Relaxed structures: K2TaNbO6

One point defect at a time was put into K2TaNbO6: K vacancy; O vacancy (next to 2 Nb). The perfect cell has 40 atoms. Its lattice was held, and the atoms relaxed.

A neutral K vacancy in K2TaNbO6 (P4/mmm), 40-atom cell, spin-polarized, relaxed in PBE:
{"group": "Fmmm", "cell": {"a": 11.386, "b": 11.386, "c": 16.101}, "sites": [["K", "4b", 0, 0, 0.5], ["K", "8e", 0.25, 0.25, 0], ["K", "8f", 0.25, 0.25, 0.25], ["K", "8i", 0, 0, 0.251], ["Nb", "16m", 0, 0.2377, 0.1238], ["O", "8c", 0, 0.25, 0.25], ["O", "8d", 0.25, 0, 0.25], ["O", "8g", 0.2495, 0, 0.5], ["O", "8h", 0, 0.2471, 0.5], ["O", "32p", 0.125, 0.1261, 0.1261], ["O", "32p", 0.1263, 0.1243, 0.3751], ["Ta", "16n", 0.2422, 0, 0.3758]]}

A neutral O vacancy (next to 2 Nb) in K2TaNbO6 (P4/mmm), 40-atom cell, relaxed in PBE:
{"group": "I4/mmm", "cell": {"a": 8.051, "c": 16.101}, "sites": [["K", "8f", 0.25, 0.25, 0.25], ["K", "8h", 0.2461, 0.2461, 0.5], ["Nb", "4e", 0, 0, 0.1381], ["Nb", "4e", 0, 0, 0.3795], ["O", "2b", 0, 0, 0.5], ["O", "4c", 0, 0.5, 0], ["O", "4d", 0, 0.5, 0.25], ["O", "4e", 0, 0, 0.2507], ["O", "16n", 0, 0.2452, 0.1201], ["O", "16n", 0, 0.2511, 0.3752], ["Ta", "8g", 0, 0.5, 0.124]]}
